Crystal record: PbCdSnTeSe2 (Cm)

PbCdSnTeSe2 was derived from PbCdSnTe3 (Cm; itself made from PbTe by substitution) by replacing 66.7% of the Te by Se in an ordered pattern.

Method
PBEsol: plane-wave DFT (VASP), gave the structure
PET-OMat-S: machine-learned potential, relaxed for itself
r2SCAN: meta-GGA DFT (GPAW), at the PBEsol geometry

Computing times, on virtual CPUs of a shared server
Method | k-points | One run
PBEsol (VASP) | 6×3×6 | not given
r2SCAN (GPAW) | 6×3×6 | 43 min on 8 CPUs
B3LYP (VASP) | 3×2×3 | not given
PET-OMat-S | n/a | under 1 s on 1 CPU
One run is the wall time to compute the 12-atom cell from scratch, at fixed geometry with those k-points, plus any analysis of its bands, orbitals and charges, which differs between methods.

Spin-orbit coupling is left out of the properties listed below, though the crystal holds Pb and Te.

Structure
The crystal is monoclinic (Cm). Its primitive cell in POSCAR format:
PbCdSnTeSe2
1.0
0 4.286 0
1.9987 0 -8.2752
-9.2406 -2.143 0.0264
Cd Sn Se Te Pb
2 2 4 2 2
Direct
0.8409 0.9367 0.6818
0.502 0.7526 0.004
0.1638 0.0912 0.3276
0.8352 0.4104 0.6705
0.9976 0.9874 0.9952
0.3303 0.1526 0.6606
0.6682 0.3251 0.3364
0.9963 0.5114 0.9926
0.3399 0.6835 0.6797
0.6655 0.8354 0.3309
0.4984 0.2465 0.9968
0.162 0.567 0.3239

Sn has 4 Se at 2.90 to 3.05 and 2 Te at 3.06 to 3.15 Å.

Properties
Property | PBEsol | PET-OMat-S | r2SCAN
Band gap (eV) | 0.00 | n/a | 0.14
Formation energy (eV/atom) | −0.404 | −0.427 | n/a
Volume per atom (Å³) | 27.29 | 29.89 | n/a
Bulk modulus (GPa) | n/a | 17 | n/a

It has no band gap in PBEsol.

Stability
At 0 K, PET-OMat-S finds no imaginary vibration in a supercell of 24 atoms. Its PBEsol energy of mixing from PbCdSnTe3 and PbCdSnSe3 in the Cm structure is +8 meV/atom.